Relaxed structures: CaCl2

Films of CaCl2 with (101) faces were cut to different thicknesses. Each has the bulk's composition, and bare surfaces. The in-plane lattice was held at the bulk's, and all atoms relaxed.

CaCl2 (P42/mnm), relaxed in r2SCAN+D3(BJ) (our DFT code):
{"group": "P4_2/mnm", "cell": {"a": 6.365, "c": 4.148}, "sites": [["Ca", "2a", 0, 0, 0], ["Cl", "4f", 0.1974, 0.8026, 0.5]]}

CaCl2 (P42/mnm), relaxed in vdW-DF (SIESTA):
{"group": "P4_2/mnm", "cell": {"a": 6.52, "c": 4.278}, "sites": [["Ca", "2a", 0, 0, 0], ["Cl", "4f", 0.1963, 0.8037, 0.5]]}

The (101) surface of CaCl2 (P42/mnm), 3.5 Å film, relaxed in HSE06 (our DFT code):
6
Lattice="6.4273 0 0 0 7.6726 0 0 0 15.1025" pbc="T T F"
Cl 5.098 0.135 6.689
Cl 4.543 3.972 6.689
Ca 0 2.288 7.551
Ca 3.214 6.124 7.551
Cl 1.884 0.604 8.414
Cl 1.33 4.441 8.414

The (101) surface of CaCl2 (P42/mnm), 3.5 Å film, relaxed in PBEsol (our DFT code):
6
Lattice="6.3438 0 0 0 7.5726 0 0 0 15.1025" pbc="T T F"
Cl 5.071 0.1 6.695
Cl 4.445 3.886 6.695
Ca 0 2.258 7.551
Ca 3.172 6.045 7.551
Cl 1.899 0.63 8.407
Cl 1.273 4.416 8.407

The (101) surface of CaCl2 (P42/mnm), 3.5 Å film, relaxed in r2SCAN (our DFT code):
6
Lattice="6.4038 0 0 0 7.6395 0 0 0 15.1025" pbc="T T F"
Cl 5.148 0.075 6.696
Cl 4.458 3.895 6.696
Ca 0 2.278 7.551
Ca 3.202 6.098 7.551
Cl 1.946 0.661 8.407
Cl 1.256 4.481 8.407

The (101) surface of CaCl2 (P42/mnm), 3.5 Å film, relaxed in r2SCAN+D3(BJ) (our DFT code):
6
Lattice="6.3649 0 0 0 7.5974 0 0 0 15.1025" pbc="T T F"
Cl 5.167 0.034 6.693
Cl 4.381 3.833 6.693
Ca 0 2.266 7.551
Ca 3.182 6.064 7.551
Cl 1.984 0.699 8.409
Cl 1.198 4.497 8.409

The (101) surface of CaCl2 (P42/mnm), 3.5 Å film, relaxed in vdW-DF (SIESTA):
6
Lattice="6.5196 0 0 0 7.7981 0 0 0 15.1025" pbc="T T F"
Cl 5.267 0.057 6.672
Cl 4.512 3.956 6.672
Ca 0 2.325 7.551
Ca 3.26 6.225 7.551
Cl 2.007 0.695 8.43
Cl 1.252 4.594 8.43

The (101) surface of CaCl2 (P42/mnm), 6.9 Å film, relaxed in HSE06 (our DFT code):
12
Lattice="6.4273 0 0 0 7.6726 0 0 0 18.5668" pbc="T T F"
Cl 5.173 0.021 6.501
Cl 4.468 3.857 6.501
Ca 6.15 2.176 7.665
Ca 3.491 6.013 7.665
Cl 1.964 0.621 8.386
Cl 1.25 4.457 8.386
Cl 5.177 2.407 10.181
Cl 4.464 6.243 10.181
Ca 2.936 0.852 10.901
Ca 0.278 4.688 10.901
Cl 1.959 3.007 12.066
Cl 1.254 6.843 12.066

The (101) surface of CaCl2 (P42/mnm), 6.9 Å film, relaxed in PBEsol (our DFT code):
12
Lattice="6.3438 0 0 0 7.5726 0 0 0 18.5668" pbc="T T F"
Cl 4.367 3.763 6.548
Cl 5.149 7.549 6.548
Ca 6.069 2.136 7.696
Ca 3.446 5.922 7.696
Cl 1.97 0.631 8.375
Cl 1.202 4.417 8.375
Cl 5.142 2.357 10.192
Cl 4.374 6.144 10.192
Ca 2.898 0.853 10.871
Ca 0.274 4.639 10.871
Cl 1.977 3.012 12.019
Cl 1.195 6.798 12.019

The (101) surface of CaCl2 (P42/mnm), 6.9 Å film, relaxed in r2SCAN (our DFT code):
12
Lattice="6.4038 0 0 0 7.6395 0 0 0 18.5668" pbc="T T F"
Cl 4.382 3.781 6.546
Cl 5.223 7.601 6.546
Ca 6.144 2.161 7.673
Ca 3.462 5.981 7.673
Cl 2.012 0.669 8.368
Cl 1.189 4.489 8.368
Cl 5.214 2.346 10.198
Cl 4.391 6.166 10.198
Ca 2.942 0.854 10.893
Ca 0.26 4.673 10.893
Cl 2.021 3.054 12.021
Cl 1.181 6.873 12.021

The (101) surface of CaCl2 (P42/mnm), 6.9 Å film, relaxed in r2SCAN+D3(BJ) (our DFT code):
12
Lattice="6.3649 0 0 0 7.5974 0 0 0 18.5668" pbc="T T F"
Cl 4.301 3.71 6.564
Cl 5.246 7.509 6.564
Ca 6.114 2.14 7.674
Ca 3.434 5.939 7.674
Cl 2.043 0.698 8.355
Cl 1.14 4.496 8.355
Cl 5.225 2.301 10.212
Cl 4.322 6.099 10.212
Ca 2.931 0.858 10.892
Ca 0.251 4.657 10.892
Cl 2.064 3.087 12.002
Cl 1.119 6.885 12.002

The (101) surface of CaCl2 (P42/mnm), 6.9 Å film, relaxed in vdW-DF (SIESTA):
12
Lattice="6.5196 0 0 0 7.7981 0 0 0 18.5668" pbc="T T F"
Cl 4.433 3.831 6.471
Cl 5.347 7.73 6.471
Ca 6.219 2.187 7.637
Ca 3.56 6.086 7.637
Cl 2.064 0.693 8.344
Cl 1.196 4.592 8.344
Cl 5.324 2.385 10.222
Cl 4.456 6.284 10.222
Ca 2.96 0.89 10.929
Ca 0.3 4.789 10.929
Cl 2.087 3.145 12.095
Cl 1.173 7.044 12.095

The (101) surface of CaCl2 (P42/mnm), 10.4 Å film, relaxed in HSE06 (our DFT code):
18
Lattice="6.4273 0 0 0 7.6726 0 0 0 22.0311" pbc="T T F"
Cl 4.413 3.813 6.535
Cl 5.229 7.649 6.535
Ca 6.24 2.182 7.609
Ca 3.401 6.018 7.609
Cl 2.06 0.673 8.467
Cl 1.154 4.509 8.467
Cl 5.309 2.24 10.128
Cl 4.332 6.076 10.128
Ca 3.214 0.74 11.016
Ca 0 4.576 11.016
Cl 2.095 3.076 11.903
Cl 1.118 6.912 11.903
Cl 4.367 0.807 13.564
Cl 5.274 4.643 13.564
Ca 3.026 3.134 14.422
Ca 0.187 6.97 14.422
Cl 1.199 1.503 15.496
Cl 2.015 5.339 15.496

The (101) surface of CaCl2 (P42/mnm), 10.4 Å film, relaxed in PBEsol (our DFT code):
18
Lattice="6.3438 0 0 0 7.5726 0 0 0 22.0311" pbc="T T F"
Cl 4.325 3.737 6.619
Cl 5.19 7.524 6.619
Ca 6.167 2.154 7.667
Ca 3.349 5.94 7.667
Cl 2.057 0.687 8.495
Cl 1.115 4.473 8.495
Cl 5.281 2.178 10.168
Cl 4.235 5.964 10.168
Ca 3.172 0.73 11.016
Ca 0 4.516 11.016
Cl 2.109 3.069 11.863
Cl 1.063 6.855 11.863
Cl 4.287 0.774 13.536
Cl 5.229 4.56 13.536
Ca 2.995 3.093 14.364
Ca 0.177 6.879 14.364
Cl 1.154 1.509 15.412
Cl 2.018 5.296 15.412

The (101) surface of CaCl2 (P42/mnm), 10.4 Å film, relaxed in r2SCAN (our DFT code):
18
Lattice="6.4038 0 0 0 7.6395 0 0 0 22.0311" pbc="T T F"
Cl 4.351 3.755 6.595
Cl 5.255 7.574 6.595
Ca 6.232 2.17 7.634
Ca 3.374 5.99 7.634
Cl 2.082 0.703 8.469
Cl 1.12 4.523 8.469
Cl 5.327 2.196 10.158
Cl 4.279 6.016 10.158
Ca 3.202 0.737 11.016
Ca 0 4.556 11.016
Cl 2.125 3.097 11.873
Cl 1.077 6.917 11.873
Cl 4.322 0.77 13.562
Cl 5.284 4.59 13.562
Ca 3.03 3.123 14.397
Ca 0.172 6.943 14.397
Cl 1.149 1.539 15.436
Cl 2.053 5.358 15.436

The (101) surface of CaCl2 (P42/mnm), 10.4 Å film, relaxed in r2SCAN+D3(BJ) (our DFT code):
18
Lattice="6.3649 0 0 0 7.5974 0 0 0 22.0311" pbc="T T F"
Cl 4.278 3.684 6.627
Cl 5.269 7.483 6.627
Ca 6.197 2.144 7.652
Ca 3.35 5.943 7.652
Cl 2.104 0.719 8.466
Cl 1.078 4.518 8.466
Cl 5.337 2.146 10.185
Cl 4.21 5.945 10.185
Ca 3.182 0.733 11.016
Ca 0 4.531 11.016
Cl 2.155 3.118 11.846
Cl 1.027 6.917 11.846
Cl 4.261 0.746 13.565
Cl 5.287 4.545 13.565
Ca 3.015 3.12 14.379
Ca 0.167 6.919 14.379
Cl 1.096 1.58 15.404
Cl 2.087 5.379 15.404

The (101) surface of CaCl2 (P42/mnm), 10.4 Å film, relaxed in vdW-DF (SIESTA):
18
Lattice="6.5196 0 0 0 7.7981 0 0 0 22.0311" pbc="T T F"
Cl 4.397 3.791 6.474
Cl 5.382 7.69 6.474
Ca 6.314 2.185 7.554
Ca 3.465 6.084 7.554
Cl 2.142 0.708 8.403
Cl 1.118 4.607 8.403
Cl 5.435 2.228 10.139
Cl 4.344 6.127 10.139
Ca 3.26 0.752 11.016
Ca 0 4.651 11.016
Cl 2.175 3.175 11.892
Cl 1.085 7.074 11.892
Cl 4.378 0.796 13.628
Cl 5.402 4.695 13.628
Ca 3.055 3.218 14.477
Ca 0.205 7.117 14.477
Cl 1.138 1.611 15.557
Cl 2.122 5.51 15.557

The (101) surface of CaCl2 (P42/mnm), 13.9 Å film, relaxed in HSE06 (our DFT code):
24
Lattice="6.4273 0 0 0 7.6726 0 0 0 25.4953" pbc="T T F"
Cl 4.431 3.807 6.518
Cl 5.21 7.643 6.518
Ca 6.216 2.159 7.616
Ca 3.425 5.996 7.616
Cl 2.022 0.63 8.447
Cl 1.192 4.466 8.447
Cl 5.281 2.261 10.129
Cl 4.36 6.097 10.129
Ca 3.135 0.747 10.982
Ca 0.079 4.584 10.982
Cl 2.116 3.069 12.005
Cl 1.097 6.905 12.005
Cl 4.311 0.699 13.491
Cl 5.33 4.535 13.491
Ca 3.292 3.02 14.514
Ca 6.349 6.857 14.514
Cl 1.146 1.507 15.366
Cl 2.067 5.343 15.366
Cl 4.405 3.138 17.048
Cl 5.236 6.974 17.048
Ca 0.212 1.609 17.879
Ca 3.002 5.445 17.879
Cl 1.218 3.797 18.978
Cl 1.996 7.634 18.978

The (101) surface of CaCl2 (P42/mnm), 13.9 Å film, relaxed in PBEsol (our DFT code):
24
Lattice="6.3438 0 0 0 7.5726 0 0 0 25.4953" pbc="T T F"
Cl 5.109 0.046 6.549
Cl 4.406 3.832 6.549
Ca 6.132 2.184 7.663
Ca 3.384 5.97 7.663
Cl 1.951 0.633 8.509
Cl 1.221 4.419 8.509
Cl 5.159 2.308 10.128
Cl 4.356 6.094 10.128
Ca 3.084 0.769 10.993
Ca 0.088 4.555 10.993
Cl 2.032 3.011 12.059
Cl 1.14 6.797 12.059
Cl 4.312 0.708 13.436
Cl 5.204 4.494 13.436
Ca 3.26 2.95 14.503
Ca 6.256 6.736 14.503
Cl 1.184 1.411 15.367
Cl 1.987 5.197 15.367
Cl 4.393 3.086 16.986
Cl 5.123 6.872 16.986
Ca 0.212 1.534 17.832
Ca 2.96 5.321 17.832
Cl 1.235 3.673 18.946
Cl 1.937 7.459 18.946

The (101) surface of CaCl2 (P42/mnm), 13.9 Å film, relaxed in r2SCAN (our DFT code):
24
Lattice="6.4038 0 0 0 7.6395 0 0 0 25.4953" pbc="T T F"
Cl 4.367 3.751 6.574
Cl 5.239 7.571 6.574
Ca 6.207 2.152 7.643
Ca 3.399 5.971 7.643
Cl 2.048 0.665 8.458
Cl 1.154 4.485 8.458
Cl 5.3 2.215 10.166
Cl 4.306 6.035 10.166
Ca 3.129 0.746 10.994
Ca 0.073 4.566 10.994
Cl 2.141 3.09 11.989
Cl 1.061 6.91 11.989
Cl 4.263 0.661 13.506
Cl 5.343 4.481 13.506
Ca 3.275 3.005 14.501
Ca 6.331 6.825 14.501
Cl 1.104 1.536 15.33
Cl 2.098 5.356 15.33
Cl 4.356 3.086 17.038
Cl 5.25 6.906 17.038
Ca 0.197 1.6 17.852
Ca 3.005 5.42 17.852
Cl 2.037 0.001 18.921
Cl 1.165 3.82 18.921

The (101) surface of CaCl2 (P42/mnm), 13.9 Å film, relaxed in r2SCAN+D3(BJ) (our DFT code):
24
Lattice="6.3649 0 0 0 7.5974 0 0 0 25.4953" pbc="T T F"
Cl 4.316 3.709 6.586
Cl 5.231 7.508 6.586
Ca 6.172 2.138 7.658
Ca 3.375 5.937 7.658
Cl 2.045 0.674 8.469
Cl 1.137 4.472 8.469
Cl 5.282 2.19 10.182
Cl 4.265 5.989 10.182
Ca 3.11 0.746 11.001
Ca 0.073 4.545 11.001
Cl 2.141 3.091 11.988
Cl 1.042 6.89 11.988
Cl 4.224 0.639 13.507
Cl 5.323 4.438 13.507
Ca 3.255 2.985 14.494
Ca 6.292 6.783 14.494
Cl 1.083 1.541 15.314
Cl 2.1 5.339 15.314
Cl 4.32 3.057 17.026
Cl 5.228 6.856 17.026
Ca 0.193 1.593 17.837
Ca 2.99 5.392 17.837
Cl 2.049 0.021 18.909
Cl 1.134 3.82 18.909

The (101) surface of CaCl2 (P42/mnm), 13.9 Å film, relaxed in vdW-DF (SIESTA):
24
Lattice="6.5196 0 0 0 7.7981 0 0 0 25.4953" pbc="T T F"
Cl 4.411 3.787 6.413
Cl 5.368 7.686 6.413
Ca 6.288 2.167 7.52
Ca 3.491 6.066 7.52
Cl 2.108 0.673 8.35
Cl 1.152 4.572 8.35
Cl 5.409 2.239 10.102
Cl 4.371 6.138 10.102
Ca 3.177 0.754 10.949
Ca 0.083 4.653 10.949
Cl 2.196 3.154 11.965
Cl 1.064 7.053 11.965
Cl 4.324 0.675 13.53
Cl 5.455 4.574 13.53
Ca 3.342 3.075 14.546
Ca 6.437 6.974 14.546
Cl 1.111 1.59 15.393
Cl 2.149 5.489 15.393
Cl 4.412 3.156 17.145
Cl 5.368 7.055 17.145
Ca 0.231 1.662 17.976
Ca 3.029 5.561 17.976
Cl 2.108 0.042 19.082
Cl 1.151 3.941 19.082
